Relaxed structures: MnRh2Al3

Films of MnRh2Al3 were cut with (110) or (101) faces. Each has the bulk's composition, and bare surfaces. Indices refer to the conventional cell of the ordered crystal (P4/mmm). On the cubic axes of the simpler crystal in which Mn and Rh aren't told apart, (110) is of the type {110} and (101) is of the type {310}. The in-plane lattice was held at the bulk's, and all atoms relaxed.

The (110) surface of MnRh2Al3 (P4/mmm), 8.3 Å film, spin-polarized, relaxed in PBEsol:
24
Lattice="8.9641 0 0 0 4.1509 0 0 0 19.2263" pbc="T T F"
Al 1.573 0 6.366
Al 4.482 0 6.375
Al 7.391 0 6.366
Mn 0 2.075 6.616
Rh 2.957 2.075 6.568
Rh 6.008 2.075 6.568
Mn 0 0 8.448
Rh 2.993 0 8.586
Rh 5.971 0 8.586
Al 1.498 2.075 8.615
Al 4.482 2.075 8.555
Al 7.466 2.075 8.615
Al 1.498 0 10.612
Al 7.466 0 10.612
Rh 2.993 2.075 10.641
Rh 5.971 2.075 10.641
Al 4.482 0 10.672
Mn 0 2.075 10.778
Mn 0 0 12.611
Rh 2.957 0 12.659
Rh 6.008 0 12.659
Al 1.573 2.075 12.86
Al 4.482 2.075 12.852
Al 7.391 2.075 12.86

The (110) surface of MnRh2Al3 (P4/mmm), 8.3 Å film, spin-polarized, relaxed in r2SCAN (doubtful):
24
Lattice="9.3861 0 0 0 4.1338 0 0 0 19.2263" pbc="T T F"
Al 4.693 0 6.398
Al 1.75 0 6.463
Al 7.636 0 6.463
Mn 0 2.067 6.512
Rh 3.14 2.067 6.544
Rh 6.246 2.067 6.544
Al 4.693 2.067 8.523
Mn 0 0 8.586
Rh 3.196 0 8.604
Rh 6.19 0 8.604
Al 1.699 2.067 8.57
Al 7.687 2.067 8.57
Mn 0 2.067 10.64
Rh 3.196 2.067 10.622
Rh 6.19 2.067 10.622
Al 1.699 0 10.657
Al 4.693 0 10.703
Al 7.687 0 10.657
Mn 0 0 12.714
Rh 3.14 0 12.683
Rh 6.246 0 12.683
Al 1.75 2.067 12.764
Al 4.693 2.067 12.829
Al 7.636 2.067 12.764

The (101) surface of MnRh2Al3 (P4/mmm), 11.2 Å film, spin-polarized, relaxed in PBEsol:
24
Lattice="9.4324 0 0 0 2.9351 0 0 0 23.245" pbc="T T F"
Al 0.838 1.468 6.584
Rh 5.844 0 6.675
Al 3.936 1.468 7.329
Mn 8.439 0 7.375
Rh 1.999 0 8.244
Al 6.638 1.468 8.465
Rh 4.741 0 9.334
Al 0.045 1.468 9.273
Al 2.876 1.468 10.198
Mn 7.621 0 10.253
Rh 1.026 0 11.137
Al 5.735 1.468 11.166
Rh 3.839 0 12.108
Al 8.563 1.468 12.079
Mn 6.677 0 12.992
Al 1.99 1.468 13.047
Rh 0.125 0 13.911
Al 4.821 1.468 13.972
Al 7.66 1.468 14.78
Rh 2.867 0 15.001
Mn 5.859 0 15.87
Al 0.93 1.468 15.916
Rh 8.454 0 16.57
Al 4.028 1.468 16.661

The (101) surface of MnRh2Al3 (P4/mmm), 11.2 Å film, spin-polarized, relaxed in r2SCAN (doubtful):
24
Lattice="9.8297 0 0 0 2.9231 0 0 0 23.245" pbc="T T F"
Al 0.848 1.462 6.603
Rh 5.888 0 6.664
Mn 8.65 0 7.28
Al 3.979 1.462 7.357
Rh 2.03 0 8.249
Al 6.733 1.462 8.434
Rh 4.836 0 9.337
Al 0.071 1.462 9.275
Al 2.956 1.462 10.203
Mn 7.896 0 10.26
Rh 1.093 0 11.134
Al 5.873 1.462 11.148
Rh 3.978 0 12.111
Al 9.027 1.462 12.097
Mn 7.005 0 12.985
Al 2.115 1.462 13.042
Rh 0.235 0 13.908
Al 5 1.462 13.97
Al 8.167 1.462 14.811
Rh 3.041 0 14.996
Al 1.091 1.462 15.888
Mn 6.25 0 15.965
Rh 9.012 0 16.581
Al 4.222 1.462 16.642
